Relaxed structures: Ta5W2VC8

One point defect at a time was put into Ta5W2VC8: C vacancy (next to 3 Ta and 3 W); C vacancy (next to 6 Ta); Ta vacancy (site 1 of 5). The perfect cell has 48 atoms. Its lattice was held, and the atoms relaxed.

Ta5W2VC8 (Cm), relaxed in r2SCAN+SOC:
{"group": "Cm", "cell": {"a": 10.316, "b": 3.108, "c": 10.865, "beta": 99.92}, "sites": [["C", "2a", 0.121, 0, 0.1885], ["C", "2a", 0.1225, 0, 0.6844], ["C", "2a", 0.126, 0.5, 0.9377], ["C", "2a", 0.1262, 0.5, 0.4367], ["C", "2a", 0.3701, 0, 0.5574], ["C", "2a", 0.3757, 0, 0.068], ["C", "2a", 0.3772, 0.5, 0.3123], ["C", "2a", 0.3789, 0.5, 0.8161], ["Ta", "2a", 0.0012, 0, 0.0045], ["Ta", "2a", 0.2494, 0, 0.8704], ["Ta", "2a", 0.2531, 0.5, 0.1341], ["Ta", "2a", 0.498, 0, 0.7463], ["Ta", "2a", 0.4982, 0.5, 0.4909], ["V", "2a", 0.012, 0.5, 0.2486], ["W", "2a", 0.2384, 0, 0.3686], ["W", "2a", 0.252, 0.5, 0.6355]]}

A neutral C vacancy (next to 3 Ta and 3 W) in Ta5W2VC8 (Cm), 48-atom cell, relaxed in r2SCAN:
47
Lattice="-5.1598 -4.6645 0.0005 5.1598 -4.6645 -0.0005 -1.8772 0 10.7044" pbc="T T T"
Ta -5.147 -4.665 0.028
Ta -0.003 -6.212 0.051
Ta -0.003 -3.117 0.051
C -1.409 -7.77 0.734
C -1.419 -4.665 0.722
C -1.409 -1.559 0.734
Ta -2.8 -6.215 1.433
Ta 2.348 -4.665 1.433
Ta -2.8 -3.114 1.433
C 0.9 -6.215 2.012
C 0.9 -3.114 2.012
C -4.29 -4.665 2.051
V -0.33 -4.665 2.64
V -0.375 -7.706 2.672
V -0.375 -1.624 2.672
C -1.872 -6.207 3.366
C 3.286 -4.665 3.351
C -1.872 -3.122 3.366
W 1.748 -6.198 3.944
W -3.388 -4.665 3.913
W 1.748 -3.131 3.944
C 0.494 -7.785 4.691
C 0.454 -4.665 4.697
C 0.494 -1.544 4.691
Ta -0.909 -6.266 5.239
Ta -0.909 -3.063 5.239
Ta -0.925 0 5.277
C -2.375 -7.758 5.947
C -2.375 -1.571 5.947
W -3.822 -6.305 6.784
W 1.526 -4.665 6.8
W -3.822 -3.024 6.784
C -0.012 -6.2 7.324
C -5.144 -4.665 7.316
C -0.012 -3.13 7.324
Ta -1.445 -7.796 7.991
Ta -1.353 -4.665 8.032
Ta -1.445 -1.533 7.991
C -2.784 -6.212 8.699
C -2.784 -3.117 8.699
C 2.372 -4.665 8.766
Ta 0.945 -6.229 9.338
Ta -4.204 -4.665 9.302
Ta 0.945 -3.1 9.338
C -0.454 -7.774 10.041
C -0.464 -4.665 10.02
C -0.454 -1.556 10.041

A neutral C vacancy (next to 3 Ta and 3 W) in Ta5W2VC8 (Cm), 48-atom cell, relaxed in PBEsol:
47
Lattice="-5.1344 -4.6415 -0.0015 5.1344 -4.6415 0.0015 -1.8639 0 10.6105" pbc="T T T"
Ta -0.009 -6.183 0.044
Ta -5.128 -4.642 0.032
Ta -0.009 -3.1 0.044
C -1.409 -7.734 0.731
C -1.418 -4.642 0.721
C -1.409 -1.549 0.731
Ta -2.805 -6.188 1.408
Ta 2.315 -4.642 1.41
Ta -2.805 -3.095 1.408
C 0.877 -6.183 2.017
C -4.28 -4.642 2.044
C 0.877 -3.1 2.017
V -0.384 -4.642 2.618
V -0.409 -7.678 2.651
V -0.409 -1.605 2.651
C -1.853 -6.175 3.333
C 3.291 -4.642 3.316
C -1.853 -3.108 3.333
W 1.785 -6.173 3.931
W -3.342 -4.642 3.887
W 1.785 -3.11 3.931
C 0.501 -7.744 4.636
C 0.465 -4.642 4.636
C 0.501 -1.539 4.636
Ta -0.887 -6.231 5.212
Ta -6.043 -4.642 5.24
Ta -0.887 -3.052 5.212
C -2.349 -7.723 5.903
C -2.349 -1.56 5.903
W -3.782 -6.251 6.696
W 1.477 -4.642 6.699
W -3.782 -3.032 6.696
C 0.007 -6.172 7.26
C -5.104 -4.642 7.258
C 0.007 -3.111 7.26
Ta -1.405 -7.745 7.918
Ta -1.405 -1.538 7.918
Ta -1.356 -4.642 7.965
C -2.772 -6.183 8.61
C -2.772 -3.1 8.61
C 2.36 -4.642 8.654
Ta -4.186 -4.642 9.249
Ta 0.942 -6.2 9.268
Ta 0.942 -3.083 9.268
C -0.46 -4.642 9.937
C -0.457 -7.737 9.957
C -0.457 -1.546 9.957

A neutral C vacancy (next to 3 Ta and 3 W) in Ta5W2VC8 (Cm), 48-atom cell, relaxed in r2SCAN+SOC:
47
Lattice="-5.1579 -4.6616 -0.0009 5.1579 -4.6616 0.0009 -1.8737 0 10.7018" pbc="T T T"
Ta -5.144 -4.662 0.029
Ta -0.004 -6.208 0.05
Ta -0.004 -3.115 0.05
C -1.409 -7.766 0.732
C -1.418 -4.662 0.721
C -1.409 -1.557 0.732
Ta -2.797 -6.211 1.432
Ta 2.347 -4.662 1.434
Ta -2.797 -3.112 1.432
C 0.899 -6.212 2.009
C -4.288 -4.662 2.049
C 0.899 -3.112 2.009
V -0.328 -4.662 2.643
V -0.373 -7.699 2.673
V -0.373 -1.625 2.673
C -1.87 -6.203 3.366
C 3.287 -4.662 3.35
C -1.87 -3.121 3.366
W 1.747 -6.192 3.937
W -3.387 -4.662 3.913
W 1.747 -3.131 3.937
C 0.496 -7.78 4.691
C 0.455 -4.662 4.698
C 0.496 -1.544 4.691
Ta -0.907 -6.263 5.239
Ta -0.907 -3.06 5.239
Ta 4.229 -4.662 5.277
C -2.374 -7.753 5.944
C -2.374 -1.57 5.944
W -3.816 -6.297 6.785
W 1.529 -4.662 6.801
W -3.816 -3.026 6.785
C -0.011 -6.196 7.322
C -5.142 -4.662 7.311
C -0.011 -3.128 7.322
Ta -1.442 -7.792 7.989
Ta -1.351 -4.662 8.029
Ta -1.442 -1.531 7.989
C -2.779 -6.208 8.699
C -2.779 -3.115 8.699
C 2.373 -4.662 8.769
Ta 0.947 -6.226 9.334
Ta -4.202 -4.662 9.296
Ta 0.947 -3.097 9.334
C -0.451 -7.769 10.04
C -0.461 -4.662 10.018
C -0.451 -1.554 10.04

A neutral C vacancy (next to 6 Ta) in Ta5W2VC8 (Cm), 48-atom cell, relaxed in r2SCAN:
47
Lattice="-5.1598 -4.6645 0.0005 5.1598 -4.6645 -0.0005 -1.8772 0 10.7044" pbc="T T T"
Ta -5.15 -4.665 -0.001
Ta -0.042 -6.269 0.091
Ta -0.042 -3.06 0.091
C -1.404 -7.763 0.722
C -1.4 -4.665 0.729
C -1.404 -1.566 0.722
Ta -2.811 -6.21 1.447
Ta -2.811 -3.119 1.447
Ta 2.417 -4.665 1.452
C 0.905 -6.225 2.022
C -4.263 -4.665 2.011
C 0.905 -3.104 2.022
V -0.3 -4.665 2.625
V -0.352 -7.82 2.66
V -0.352 -1.509 2.66
C -1.857 -6.221 3.348
C 3.324 -4.665 3.322
C -1.857 -3.108 3.348
W 1.77 -6.198 3.955
W -3.387 -4.665 3.955
W 1.77 -3.131 3.955
C 0.481 -7.771 4.662
C 0.476 -4.665 4.68
C 0.481 -1.558 4.662
Ta -0.928 -6.206 5.235
Ta -0.928 -3.124 5.235
Ta 4.2 -4.665 5.294
C -2.373 -7.785 5.955
C -2.4 -4.665 5.998
C -2.373 -1.544 5.955
W -3.74 -6.316 6.755
W 1.431 -4.665 6.832
W -3.74 -3.013 6.755
C -0.03 -6.217 7.348
C -5.143 -4.665 7.328
C -0.03 -3.112 7.348
Ta -1.452 -4.665 7.93
Ta -1.459 -7.773 8
Ta -1.459 -1.557 8
C -2.805 -6.214 8.734
C -2.805 -3.115 8.734
C 2.37 -4.665 8.752
Ta 0.975 -6.256 9.314
Ta -4.23 -4.665 9.331
Ta 0.975 -3.073 9.314
C -0.461 -7.756 10.034
C -0.461 -1.573 10.034

A neutral C vacancy (next to 6 Ta) in Ta5W2VC8 (Cm), 48-atom cell, relaxed in PBEsol:
47
Lattice="-5.1344 -4.6415 -0.0015 5.1344 -4.6415 0.0015 -1.8639 0 10.6105" pbc="T T T"
Ta -5.137 -4.642 0.024
Ta -0.044 -6.234 0.081
Ta -0.044 -3.049 0.081
C -1.403 -7.725 0.713
C -1.405 -4.642 0.725
C -1.403 -1.558 0.713
Ta -2.814 -6.195 1.409
Ta 2.382 -4.642 1.44
Ta -2.814 -3.088 1.409
C 0.89 -6.185 2.016
C -4.266 -4.642 2.03
C 0.89 -3.098 2.016
V -0.417 -7.705 2.635
V -0.345 -4.642 2.597
V -0.417 -1.578 2.635
C -1.83 -6.184 3.31
C 3.314 -4.642 3.295
C -1.83 -3.099 3.31
W 1.806 -6.193 3.941
W -3.29 -4.642 3.917
W 1.806 -3.09 3.941
C 0.493 -7.732 4.608
C 0.497 -4.642 4.619
C 0.493 -1.551 4.608
Ta -0.917 -6.179 5.231
Ta -6.044 -4.642 5.241
Ta -0.917 -3.104 5.231
C -2.357 -7.749 5.913
C -2.372 -4.642 5.945
C -2.357 -1.534 5.913
W -3.732 -6.228 6.674
W 1.388 -4.642 6.725
W -3.732 -3.055 6.674
C -0.008 -6.188 7.281
C -5.12 -4.642 7.268
C -0.008 -3.095 7.281
Ta -1.414 -7.729 7.928
Ta -1.443 -4.642 7.872
Ta -1.414 -1.554 7.928
C -2.789 -6.19 8.645
C 2.358 -4.642 8.645
C -2.789 -3.094 8.645
Ta 0.971 -6.227 9.236
Ta 0.971 -3.056 9.236
Ta -4.203 -4.642 9.273
C -0.463 -7.722 9.958
C -0.463 -1.561 9.958

A neutral C vacancy (next to 6 Ta) in Ta5W2VC8 (Cm), 48-atom cell, relaxed in r2SCAN+SOC:
47
Lattice="-5.1579 -4.6616 -0.0009 5.1579 -4.6616 0.0009 -1.8737 0 10.7018" pbc="T T T"
Ta -0.042 -6.265 0.091
Ta -0.042 -3.059 0.091
C -1.403 -7.758 0.721
C -1.398 -4.662 0.726
C -1.403 -1.565 0.721
Ta -2.808 -6.204 1.448
Ta -2.808 -3.119 1.448
Ta 2.417 -4.662 1.451
C 0.905 -6.221 2.02
C -4.261 -4.662 2.007
C 0.905 -3.102 2.02
V -0.301 -4.662 2.63
V -0.349 -7.818 2.66
V -0.349 -1.505 2.66
C -1.855 -6.219 3.346
C 3.324 -4.662 3.321
C -1.855 -3.104 3.346
W 1.769 -6.191 3.95
W 1.769 -3.132 3.95
W -3.385 -4.662 3.951
C 0.484 -7.767 4.663
C 0.477 -4.662 4.683
C 0.484 -1.556 4.663
Ta -0.928 -6.202 5.231
Ta -0.928 -3.122 5.231
Ta 4.198 -4.662 5.296
C -2.371 -7.779 5.949
C -2.371 -1.544 5.949
C -2.4 -4.662 5.997
W -3.735 -6.32 6.759
W 1.443 -4.662 6.834
W -3.735 -3.003 6.759
C -0.029 -6.212 7.347
C -5.138 -4.662 7.323
C -0.029 -3.111 7.347
Ta -1.45 -4.662 7.927
Ta -1.462 -7.77 7.997
Ta -1.462 -1.553 7.997
C -2.8 -6.209 8.735
C -2.8 -3.114 8.735
C 2.37 -4.662 8.758
Ta 0.976 -6.253 9.314
Ta -4.229 -4.662 9.322
Ta 0.976 -3.071 9.314
C -0.458 -7.75 10.032
C -0.458 -1.573 10.032
Ta -7.019 -4.662 10.698

A neutral Ta vacancy (site 1 of 5) in Ta5W2VC8 (Cm), 48-atom cell, relaxed in r2SCAN:
47
Lattice="-5.1598 -4.6645 0.0005 5.1598 -4.6645 -0.0005 -1.8772 0 10.7044" pbc="T T T"
Ta 0.009 -6.275 0.064
Ta 0.009 -3.054 0.064
C -1.43 -7.758 0.736
C -1.421 -4.665 0.727
C -1.43 -1.571 0.736
Ta -2.919 -6.146 1.396
Ta 2.392 -4.665 1.375
Ta -2.919 -3.183 1.396
C 0.87 -6.232 2.065
C -4.299 -4.665 2.082
C 0.87 -3.097 2.065
V -0.477 -7.884 2.512
V -0.477 -1.446 2.512
V -0.657 -4.665 2.682
C -1.89 -6.221 3.33
C 3.284 -4.665 3.324
C -1.89 -3.108 3.33
W 1.852 -6.27 4.023
W 1.852 -3.059 4.023
W -3.317 -4.665 4.165
C 0.452 -7.782 4.639
C 0.471 -4.665 4.575
C 0.452 -1.547 4.639
Ta -0.903 -6.223 5.274
Ta 4.185 -4.665 5.268
Ta -0.903 -3.107 5.274
C -2.314 -7.773 6.008
C -2.3 -4.665 6.025
C -2.314 -1.556 6.008
W 1.406 -4.665 6.582
W -3.7 -6.261 6.656
W -3.7 -3.068 6.656
C -5.1 -4.665 7.343
C 0.052 -6.222 7.35
C 0.052 -3.107 7.35
Ta -1.397 -4.665 7.981
Ta -1.393 -7.805 8.075
Ta -1.393 -1.524 8.075
C 2.363 -4.665 8.627
C -2.797 -6.216 8.699
C -2.797 -3.113 8.699
Ta 1.043 -6.158 9.424
Ta -4.246 -4.665 9.437
Ta 1.043 -3.172 9.424
C -0.439 -7.74 10.027
C -0.475 -4.665 10.046
C -0.439 -1.589 10.027

A neutral Ta vacancy (site 1 of 5) in Ta5W2VC8 (Cm), 48-atom cell, relaxed in PBEsol:
47
Lattice="-5.1344 -4.6415 -0.0015 5.1344 -4.6415 0.0015 -1.8639 0 10.6105" pbc="T T T"
Ta -0.004 -6.236 0.054
Ta -0.004 -3.047 0.054
C -1.418 -7.728 0.731
C -1.419 -4.642 0.726
C -1.418 -1.555 0.731
Ta -2.902 -6.126 1.381
Ta 2.366 -4.642 1.363
Ta -2.902 -3.157 1.381
C 0.858 -6.194 2.053
C -4.292 -4.642 2.052
C 0.858 -3.089 2.053
V -0.481 -7.822 2.523
V -0.481 -1.461 2.523
V -0.597 -4.642 2.653
C -1.868 -6.196 3.293
C 3.277 -4.642 3.298
C -1.868 -3.087 3.293
W 1.85 -6.222 3.988
W 1.85 -3.061 3.988
W -3.28 -4.642 4.078
C 0.472 -4.642 4.541
C 0.466 -7.74 4.589
C 0.466 -1.543 4.589
Ta -0.905 -6.19 5.234
Ta 4.199 -4.642 5.235
Ta -0.905 -3.093 5.234
C -2.302 -7.738 5.952
C -2.297 -4.642 5.964
C -2.302 -1.545 5.952
W 1.408 -4.642 6.536
W -3.684 -6.219 6.607
W -3.684 -3.064 6.607
C 0.057 -6.19 7.286
C -5.073 -4.642 7.272
C 0.057 -3.093 7.286
Ta -1.381 -4.642 7.922
Ta -1.384 -7.762 7.996
Ta -1.384 -1.521 7.996
C -2.785 -6.185 8.621
C 2.354 -4.642 8.564
C -2.785 -3.098 8.621
Ta 1.027 -6.134 9.335
Ta -4.225 -4.642 9.341
Ta 1.027 -3.149 9.335
C -0.446 -7.71 9.946
C -0.446 -1.573 9.946
C -0.471 -4.642 9.961

A neutral Ta vacancy (site 1 of 5) in Ta5W2VC8 (Cm), 48-atom cell, relaxed in r2SCAN+SOC:
47
Lattice="-5.1579 -4.6616 -0.0009 5.1579 -4.6616 0.0009 -1.8737 0 10.7018" pbc="T T T"
Ta 0.01 -6.271 0.066
Ta 0.01 -3.053 0.066
C -1.43 -7.754 0.735
C -1.42 -4.662 0.726
C -1.43 -1.57 0.735
Ta -2.919 -6.142 1.393
Ta 2.39 -4.662 1.375
Ta -2.919 -3.181 1.393
C 0.871 -6.229 2.066
C -4.296 -4.662 2.081
C 0.871 -3.095 2.066
V -0.479 -7.88 2.506
V -0.479 -1.443 2.506
V -0.67 -4.662 2.68
C -1.886 -6.217 3.329
C 3.282 -4.662 3.324
C -1.886 -3.106 3.329
W 1.858 -6.271 4.024
W 1.858 -3.052 4.024
W -3.314 -4.662 4.168
C 0.451 -7.778 4.637
C 0.476 -4.662 4.57
C 0.451 -1.545 4.637
Ta -0.897 -6.218 5.275
Ta 4.181 -4.662 5.269
Ta -0.897 -3.105 5.275
C -2.308 -7.768 6.008
C -2.296 -4.662 6.025
C -2.308 -1.555 6.008
W -3.696 -6.261 6.647
W 1.406 -4.662 6.581
W -3.696 -3.063 6.647
C 0.054 -6.218 7.35
C -5.096 -4.662 7.342
C 0.054 -3.105 7.35
Ta -1.396 -4.662 7.98
Ta -1.391 -7.801 8.075
Ta -1.391 -1.523 8.075
C 2.366 -4.662 8.628
C -2.794 -6.212 8.696
C -2.794 -3.112 8.696
Ta 1.046 -6.153 9.424
Ta -4.241 -4.662 9.437
Ta 1.046 -3.17 9.424
C -0.437 -7.735 10.025
C -0.474 -4.662 10.043
C -0.437 -1.588 10.025
